ScIn3O6 (P-6m2)

ScIn3O6 was derived from ScGa3O6 (P-6m2; itself made from ScInO3 by substitution) by replacing Ga by In.

HSE06: hybrid DFT (VASP), gave the structure
r2SCAN: meta-GGA DFT (VASP), relaxed for itself
SevenNet-l3i5: machine-learned potential, relaxed for itself
SCAN+rVV10: meta-GGA DFT (VASP), relaxed for itself

Computing times, on virtual CPUs of a shared AMD EPYC server
Method | k-points | One run
HSE06 (VASP) | 6×6×2 | not given
r2SCAN (VASP) | 8×8×2 | not given
SCAN+rVV10 (VASP) | 8×8×2 | not given
rSCAN (GPAW) | 8×8×2 | 4.8 min on 4 CPUs
HSE12 (VASP) | 5×5×1 | not given
SevenNet-l3i5 | n/a | 1 s on 1 CPU
One run is the wall time to compute the 10-atom cell from scratch, at fixed geometry with those k-points, plus any analysis of its bands, orbitals and charges, which differs between methods. Semilocal runs correct the energies, forces and stresses of HSE06 (VASP) for a coarse k-mesh, and a single run's time leaves them out.

SCAN+rVV10 is the meta-GGA SCAN with nonlocal correlation for dispersion forces. SCAN+rVV10 typically makes a semiconductor's gap 0.8 eV too narrow. The HSE06 k-mesh is coarse, which can put its gap about 0.05 eV off.

The crystal is hexagonal (P-6m2). Its primitive cell in fractional coordinates:
a, b, c = 3.474, 3.474, 12.549 Å; α, β, γ = 90°, 90°, 120°
O 0 0 0.5
O 0 0 0
O 0.6667 0.3333 0.832
O 0.6667 0.3333 0.168
O 0.3333 0.6667 0.6731
O 0.3333 0.6667 0.3269
Sc 0.6667 0.3333 0
In 0.3333 0.6667 0.5
In 0 0 0.2479
In 0 0 0.7521

Sc has 5 O at 2.01 to 2.11 Å.

Property | HSE06 | r2SCAN | SevenNet-l3i5 | SCAN+rVV10
Band gap (eV) | 2.84 | 1.89 | n/a | 1.83
Formation energy (eV/atom) | −2.112 | −2.284 | −1.992 | −2.328
Volume per atom (Å³) | 13.11 | 13.21 | 13.65 | 13.06
Bulk modulus (GPa) | n/a | n/a | 144 | n/a
Harmonic-mean electron mass (m_e) | n/a | 0.251 | n/a | 0.245
Harmonic-mean hole mass (m_e) | n/a | 1.62 | n/a | 1.60
Shear modulus (GPa) | n/a | n/a | 52 | n/a

In HSE06 the gap is indirect; the valence edge is mainly O p; the conduction edge is mainly In s and O s.

At 0 K, PBEsol in the program VASP finds a vibration that is very soft or unstable.